Co8Fe4GaSi3 (Pm-3m)

Co8Fe4GaSi3 was modelled from Co2FeSi (Fm-3m) by replacing 25% of the Si by Ge in an ordered pattern, then replacing Ge by Ga.

How was it computed?
We optimised the atoms and lattice with plane-wave r2SCAN in VASP, keeping the symmetry. For comparison we relaxed it with PBEsol (VASP) and the machine-learned potential SevenNet-0.

Computing times, on virtual CPUs of a shared Intel Xeon server
Method | k-points | One run
r2SCAN (VASP) | 6×6×6 | not given
PBEsol (VASP) | 6×6×6 | not given
r2SCAN-L (VASP) | 6×6×6 | not given
SevenNet-0 | n/a | under 1 s on 1 CPU
PBEsol+DMFT (w2dynamics) | 8×8×8 | 11 min on 16 CPUs
One run is the wall time to compute the 16-atom cell from scratch, at fixed geometry with those k-points, plus any analysis of its bands, orbitals and charges, which differs between methods. DMFT's k-points and times are for primitive cells, which can have fewer atoms, and one run covers its bands and all the iterations of its loop.

r2SCAN tends to overstate a metal's moments. The spins were started parallel, and another order may lie lower.

What does the calculation predict?
Property | Method and value
Formation energy (eV/atom) | r2SCAN gives −0.412, PBEsol gives −0.370, SevenNet-0 gives −0.372
Spin moment per atom (μB) | r2SCAN gives 1.44, PBEsol gives 1.31
Volume per atom (Å³) | r2SCAN gives 11.07, PBEsol gives 10.80, SevenNet-0 gives 11.28
Bulk modulus (GPa) | SevenNet-0 gives 207

It has no band gap in r2SCAN. Dynamical mean-field theory (PBEsol+DMFT in w2dynamics; U = 7.3 eV and J = 0.88 eV on Co d; U = 6.6 eV and J = 0.82 eV on Fe d) describes the paramagnet at 600 K. Such results depend on U and J. The paramagnet is a bad metal, in which d electrons of Fe scatter too strongly to form quasiparticles, so it has no mass enhancement. It has unscreened d moments of up to 2.5 μB.

What is known of its stability?
At 0 K, SevenNet-0 finds no imaginary vibration at the zone centre.

Where are the atoms?
The crystal is cubic (Pm-3m). Its primitive cell in fractional coordinates:
a, b, c = 5.616, 5.616, 5.616 Å; α, β, γ = 90°, 90°, 90°
Ga 0.5 0.5 0.5
Si 0.5 0 0
Si 0 0.5 0
Si 0 0 0.5
Fe 0 0 0
Fe 0 0.5 0.5
Fe 0.5 0 0.5
Fe 0.5 0.5 0
Co 0.7535 0.7535 0.7535
Co 0.7535 0.2465 0.2465
Co 0.2465 0.7535 0.2465
Co 0.2465 0.2465 0.7535
Co 0.2465 0.2465 0.2465
Co 0.2465 0.7535 0.7535
Co 0.7535 0.2465 0.7535
Co 0.7535 0.7535 0.2465